Tetragonal CsTi2As2 from first principles

CsTi2As2 was derived from CsNb2As2 (I4/mmm; itself made from CsFe2As2 by substitution) by replacing Nb by Ti.

We optimised the atoms and lattice with plane-wave PBEsol in VASP, keeping the symmetry. For comparison we relaxed it with the machine-learned potential PET-OMat-S.

Computing times, on virtual CPUs of a shared server
Method | k-points | One run
PBEsol (VASP) | 9×9×9 | 2.2 min on 1 CPU
PET-OMat-S | n/a | under 1 s on 1 CPU
One run is the wall time to compute the 5-atom cell from scratch, at fixed geometry with those k-points, plus any analysis of its bands, orbitals and charges, which differs between methods.

The density of states is a broadened average over interpolated bands, and can be 20% or more from the value at the Fermi level itself.

Property | PBEsol | PET-OMat-S
Formation energy (eV/atom) | −0.675 | −0.689
Volume per atom (Å³) | 26.91 | 28.69
Bulk modulus (GPa) | n/a | 30
Density of states at E_F (states/eV per atom) | 0.71 | n/a

It has no band gap in PBEsol, and the states at the Fermi level are mainly Ti d.

At 0 K, PET-OMat-S finds no imaginary vibration in a supercell of 20 atoms.

The crystal is tetragonal (I4/mmm). Its primitive cell in fractional coordinates:
a, b, c = 4.258, 4.258, 8.008 Å; α, β, γ = 105.42°, 74.58°, 90°
As 0.6589 0.3411 0.6823
As 0.3411 0.6589 0.3177
Ti 0.75 0.75 0.5
Ti 0.25 0.25 0.5
Cs 0 0 0